Relaxed structures: Cd2TeSe

One point defect at a time was put into Cd2TeSe: Se vacancy; Te vacancy. The perfect cell has 32 atoms. Its lattice was held, and the atoms relaxed.

A neutral Te vacancy in Cd2TeSe (P-4m2), 32-atom cell, relaxed in PBE (VASP):
{"group": "Fmm2", "cell": {"a": 18.156, "b": 18.156, "c": 12.794}, "sites": [["Cd", "8c", 0, 0.1287, 0.6285], ["Cd", "8c", 0, 0.1446, 0.1595], ["Cd", "8d", 0.0784, 0, 0.872], ["Cd", "8d", 0.1325, 0, 0.3762], ["Cd", "16e", 0.1293, 0.2453, 0.8624], ["Cd", "16e", 0.2475, 0.1195, 0.6277], ["Se", "16e", 0.1239, 0.1224, 0.7462], ["Se", "16e", 0.128, 0.1242, 0.2533], ["Te", "4a", 0, 0, 0.4981], ["Te", "8b", 0.25, 0.25, 0.0021], ["Te", "8c", 0, 0.245, 0.9931], ["Te", "8d", 0.23, 0, 0.9881]]}
